Relaxed structures: BaSeO3

Films of BaSeO3 with (010) faces were cut to different thicknesses. Each has the bulk's composition, and bare surfaces. The in-plane lattice was held at the bulk's, and all atoms relaxed.

The (010) surface of BaSeO3 (P21/m), 5.6 Å film, relaxed in PBEsol (VASP):
10
Lattice="6.7919 0.0003 0 -1.3576 4.4427 0 0 0 18.482" pbc="T T F"
O 1.915 4.103 6.935
Se 1.65 0.087 7.165
O -0.454 3.08 7.71
Ba 4.48 1.502 8.424
O 1.831 0.894 8.719
O 3.603 3.549 9.763
Ba 0.954 2.941 10.058
O 5.888 1.363 10.772
Se 3.785 4.356 11.317
O 3.519 0.34 11.547

The (010) surface of BaSeO3 (P21/m), 8.5 Å film, relaxed in PBEsol (VASP):
15
Lattice="6.7919 0.0003 0 -1.3576 4.4427 0 0 0 21.303" pbc="T T F"
O 2.561 0.265 6.664
Se 1.175 0.289 7.634
Ba 4.245 1.604 8.067
O -0.426 3.103 8.131
O 1.819 0.947 9.124
O 3.393 3.744 9.325
O 5.404 1.481 10.652
Ba 0.918 3.018 10.652
Se 4.38 4.237 10.652
O 3.393 3.744 11.978
O 1.819 0.947 12.179
Ba 4.245 1.604 13.236
O -0.426 3.103 13.172
Se 1.175 0.289 13.669
O 2.561 0.265 14.639

The (010) surface of BaSeO3 (P21/m), 11.3 Å film, relaxed in PBEsol (VASP):
20
Lattice="6.7919 0.0003 0 -1.3576 4.4427 0 0 0 24.1241" pbc="T T F"
O 2.809 0.19 6.651
Se 1.401 0.203 7.585
Ba 4.465 1.538 8.095
O -0.196 3.014 8.08
O 2.01 0.86 9.093
O 3.574 3.674 9.329
Ba 1.115 2.932 10.556
O 5.596 1.402 10.694
Se 4.502 4.147 10.718
O 3.482 3.641 11.99
O 1.953 0.802 12.134
Se 0.932 0.296 13.406
O -0.162 3.041 13.43
Ba 4.32 1.511 13.568
O 1.861 0.769 14.795
O 3.425 3.583 15.031
O 5.63 1.429 16.044
Ba 0.969 2.905 16.029
Se 4.033 4.24 16.539
O 2.625 4.253 17.473
